Relaxed structures: Pd13Cu3

In Pd13Cu3, one Pd atom in 26 (site 3 of 7) was replaced by Li, Ni or Pt. All runs used one cell of 32 atoms, in which the atoms and the lattice relaxed.

Pd13Cu3 (Amm2), relaxed in r2SCAN:
{"group": "Amm2", "cell": {"a": 7.679, "b": 7.728, "c": 7.739}, "sites": [["Cu", "2b", 0.5, 0, 0.5041], ["Cu", "4c", 0.251, 0, 0.7521], ["Pd", "2a", 0, 0, 0.5079], ["Pd", "2a", 0, 0, 0.9996], ["Pd", "2b", 0.5, 0, 0.9995], ["Pd", "4c", 0.2556, 0, 0.2562], ["Pd", "4d", 0, 0.2476, 0.7541], ["Pd", "4e", 0.5, 0.2415, 0.7508], ["Pd", "8f", 0.2537, 0.2477, 0.5038]]}

Pd13Cu3 (Amm2), relaxed in PBEsol:
{"group": "Amm2", "cell": {"a": 7.639, "b": 7.654, "c": 7.676}, "sites": [["Cu", "2b", 0.5, 0, 0.5042], ["Cu", "4c", 0.2511, 0, 0.7522], ["Pd", "2a", 0, 0, 0.5073], ["Pd", "2a", 0, 0, 0.9999], ["Pd", "2b", 0.5, 0, 0.9998], ["Pd", "4c", 0.2549, 0, 0.2558], ["Pd", "4d", 0, 0.2479, 0.7539], ["Pd", "4e", 0.5, 0.2427, 0.7512], ["Pd", "8f", 0.2533, 0.248, 0.5038]]}

Pd13Cu3 (Amm2), relaxed in HSE06:
{"group": "Amm2", "cell": {"a": 7.757, "b": 7.879, "c": 7.57}, "sites": [["Cu", "2b", 0.5, 0, 0.5042], ["Cu", "4c", 0.2515, 0, 0.7518], ["Pd", "2a", 0, 0, 0.5099], ["Pd", "2a", 0, 0, 0.9983], ["Pd", "2b", 0.5, 0, 0.9981], ["Pd", "4c", 0.2545, 0, 0.2567], ["Pd", "4d", 0, 0.2497, 0.7544], ["Pd", "4e", 0.5, 0.2443, 0.7506], ["Pd", "8f", 0.2557, 0.2488, 0.5038]]}

Pd13Cu3 (Amm2), relaxed in HISS:
{"group": "Amm2", "cell": {"a": 7.77, "b": 7.915, "c": 7.52}, "sites": [["Cu", "2b", 0.5, 0, 0.5043], ["Cu", "4c", 0.2516, 0, 0.7519], ["Pd", "2a", 0, 0, 0.5105], ["Pd", "2a", 0, 0, 0.9982], ["Pd", "2b", 0.5, 0, 0.9975], ["Pd", "4c", 0.2547, 0, 0.2567], ["Pd", "4d", 0, 0.2498, 0.7547], ["Pd", "4e", 0.5, 0.2444, 0.7502], ["Pd", "8f", 0.257, 0.2486, 0.5038]]}

Li substituting for Pd (site 3 of 7) in Pd13Cu3 (Amm2), 1 in 26, relaxed in r2SCAN:
{"group": "Imm2", "cell": {"a": 7.69, "b": 15.344, "c": 7.728}, "sites": [["Cu", "2a", 0, 0, 0.4959], ["Cu", "2b", 0, 0.5, 0.4979], ["Cu", "4d", 0, 0.1243, 0.2495], ["Cu", "4d", 0, 0.3733, 0.2479], ["Li", "2b", 0, 0.5, 0.9941], ["Pd", "2a", 0, 0, 0.9982], ["Pd", "4c", 0.2307, 0.5, 0.2436], ["Pd", "4c", 0.2419, 0, 0.2516], ["Pd", "4d", 0, 0.1204, 0.7412], ["Pd", "4d", 0, 0.2488, 0.0001], ["Pd", "4d", 0, 0.2501, 0.4931], ["Pd", "4d", 0, 0.3796, 0.7484], ["Pd", "8e", 0.2467, 0.3782, 0.4957], ["Pd", "8e", 0.2483, 0.3779, 0.9974], ["Pd", "8e", 0.2486, 0.2494, 0.2464]]}

Li substituting for Pd (site 3 of 7) in Pd13Cu3 (Amm2), 1 in 26, relaxed in PBEsol:
{"group": "Imm2", "cell": {"a": 7.622, "b": 15.244, "c": 7.673}, "sites": [["Cu", "2a", 0, 0, 0.4958], ["Cu", "2b", 0, 0.5, 0.4972], ["Cu", "4d", 0, 0.1242, 0.2492], ["Cu", "4d", 0, 0.3737, 0.2477], ["Li", "2b", 0, 0.5, 0.9952], ["Pd", "2a", 0, 0, 0.9983], ["Pd", "4c", 0.2337, 0.5, 0.244], ["Pd", "4c", 0.2431, 0, 0.2508], ["Pd", "4d", 0, 0.1211, 0.742], ["Pd", "4d", 0, 0.2491, 0.9998], ["Pd", "4d", 0, 0.25, 0.4933], ["Pd", "4d", 0, 0.3791, 0.7481], ["Pd", "8e", 0.2469, 0.3777, 0.4959], ["Pd", "8e", 0.2485, 0.3777, 0.9972], ["Pd", "8e", 0.2488, 0.2494, 0.2464]]}

Ni substituting for Pd (site 3 of 7) in Pd13Cu3 (Amm2), 1 in 26, spin-polarized, relaxed in r2SCAN:
{"group": "Imm2", "cell": {"a": 7.642, "b": 15.424, "c": 7.732}, "sites": [["Cu", "2a", 0, 0, 0.4963], ["Cu", "2b", 0, 0.5, 0.4984], ["Cu", "4d", 0, 0.1238, 0.2493], ["Cu", "4d", 0, 0.3734, 0.2472], ["Ni", "2b", 0, 0.5, 0.9963], ["Pd", "2a", 0, 0, 0.9982], ["Pd", "4c", 0.2299, 0.5, 0.244], ["Pd", "4c", 0.2439, 0, 0.2518], ["Pd", "4d", 0, 0.1205, 0.7419], ["Pd", "4d", 0, 0.2481, 0.9994], ["Pd", "4d", 0, 0.2487, 0.4939], ["Pd", "4d", 0, 0.3786, 0.7465], ["Pd", "8e", 0.2457, 0.3784, 0.9977], ["Pd", "8e", 0.2461, 0.3777, 0.4954], ["Pd", "8e", 0.2477, 0.2494, 0.2463]]}

Ni substituting for Pd (site 3 of 7) in Pd13Cu3 (Amm2), 1 in 26, spin-polarized, relaxed in PBEsol:
{"group": "Imm2", "cell": {"a": 7.599, "b": 15.267, "c": 7.671}, "sites": [["Cu", "2a", 0, 0, 0.4961], ["Cu", "2b", 0, 0.5, 0.4976], ["Cu", "4d", 0, 0.124, 0.2494], ["Cu", "4d", 0, 0.3745, 0.246], ["Ni", "2b", 0, 0.5, 0.9953], ["Pd", "2a", 0, 0, 0.9986], ["Pd", "4c", 0.2334, 0.5, 0.2441], ["Pd", "4c", 0.2441, 0, 0.2512], ["Pd", "4d", 0, 0.121, 0.7424], ["Pd", "4d", 0, 0.2484, 0.9994], ["Pd", "4d", 0, 0.2494, 0.4943], ["Pd", "4d", 0, 0.3788, 0.7474], ["Pd", "8e", 0.2467, 0.3779, 0.9975], ["Pd", "8e", 0.2468, 0.3775, 0.4957], ["Pd", "8e", 0.2479, 0.2496, 0.2465]]}

Pt substituting for Pd (site 3 of 7) in Pd13Cu3 (Amm2), 1 in 26, relaxed in r2SCAN:
{"group": "Imm2", "cell": {"a": 7.721, "b": 15.398, "c": 7.731}, "sites": [["Cu", "2a", 0, 0, 0.4964], ["Cu", "2b", 0, 0.5, 0.4966], ["Cu", "4d", 0, 0.1244, 0.248], ["Cu", "4d", 0, 0.3755, 0.2475], ["Pd", "2a", 0, 0, 0], ["Pd", "4c", 0.2408, 0.5, 0.2491], ["Pd", "4c", 0.2414, 0, 0.2494], ["Pd", "4d", 0, 0.1222, 0.744], ["Pd", "4d", 0, 0.2494, 0.0001], ["Pd", "4d", 0, 0.2499, 0.4928], ["Pd", "4d", 0, 0.3775, 0.7435], ["Pd", "8e", 0.2471, 0.2501, 0.246], ["Pd", "8e", 0.2478, 0.3768, 0.4961], ["Pd", "8e", 0.2483, 0.1232, 0.4964], ["Pt", "2b", 0, 0.5, 0.9993]]}

Pt substituting for Pd (site 3 of 7) in Pd13Cu3 (Amm2), 1 in 26, relaxed in PBEsol:
{"group": "Imm2", "cell": {"a": 7.652, "b": 15.299, "c": 7.675}, "sites": [["Cu", "2a", 0, 0, 0.4962], ["Cu", "2b", 0, 0.5, 0.4963], ["Cu", "4d", 0, 0.1244, 0.2479], ["Cu", "4d", 0, 0.3755, 0.2476], ["Pd", "2a", 0, 0, 0.9997], ["Pd", "4c", 0.2421, 0.5, 0.2486], ["Pd", "4c", 0.2426, 0, 0.2489], ["Pd", "4d", 0, 0.1225, 0.7443], ["Pd", "4d", 0, 0.2495, 0.9999], ["Pd", "4d", 0, 0.25, 0.4933], ["Pd", "4d", 0, 0.3772, 0.7438], ["Pd", "8e", 0.2474, 0.2501, 0.2461], ["Pd", "8e", 0.2482, 0.3766, 0.4962], ["Pd", "8e", 0.2484, 0.1235, 0.4964], ["Pt", "2b", 0, 0.5, 0.999]]}

Pt substituting for Pd (site 3 of 7) in Pd13Cu3 (Amm2), 1 in 26, relaxed in HSE06:
{"group": "Imm2", "cell": {"a": 7.827, "b": 15.483, "c": 7.63}, "sites": [["Cu", "2a", 0, 0, 0.5031], ["Cu", "2b", 0, 0.5, 0.5036], ["Cu", "4d", 0, 0.1246, 0.7513], ["Cu", "4d", 0, 0.3759, 0.7516], ["Pd", "2b", 0, 0.5, 0.9992], ["Pd", "4c", 0.2425, 0, 0.7504], ["Pd", "4c", 0.2439, 0.5, 0.7509], ["Pd", "4d", 0, 0.1229, 0.2578], ["Pd", "4d", 0, 0.2505, 0.9993], ["Pd", "4d", 0, 0.2507, 0.5083], ["Pd", "4d", 0, 0.3775, 0.2567], ["Pd", "8e", 0.2486, 0.2501, 0.7542], ["Pd", "8e", 0.2491, 0.1228, 0.5042], ["Pd", "8e", 0.2492, 0.1222, 0.0032], ["Pt", "2a", 0, 0, 0]]}

Pt substituting for Pd (site 3 of 7) in Pd13Cu3 (Amm2), 1 in 26, relaxed in HISS:
{"group": "Imm2", "cell": {"a": 7.869, "b": 15.531, "c": 7.563}, "sites": [["Cu", "2a", 0, 0, 0.4967], ["Cu", "2b", 0, 0.5, 0.4963], ["Cu", "4d", 0, 0.1245, 0.2486], ["Cu", "4d", 0, 0.376, 0.2481], ["Pd", "2b", 0, 0.5, 0.0015], ["Pd", "4c", 0.2431, 0, 0.2504], ["Pd", "4c", 0.2442, 0.5, 0.2487], ["Pd", "4d", 0, 0.1229, 0.7422], ["Pd", "4d", 0, 0.2503, 0.0013], ["Pd", "4d", 0, 0.2508, 0.4907], ["Pd", "4d", 0, 0.3774, 0.7435], ["Pd", "8e", 0.2486, 0.1223, 0.4957], ["Pd", "8e", 0.2491, 0.2501, 0.2456], ["Pd", "8e", 0.2493, 0.1212, 0.9968], ["Pt", "2a", 0, 0, 0.0008]]}
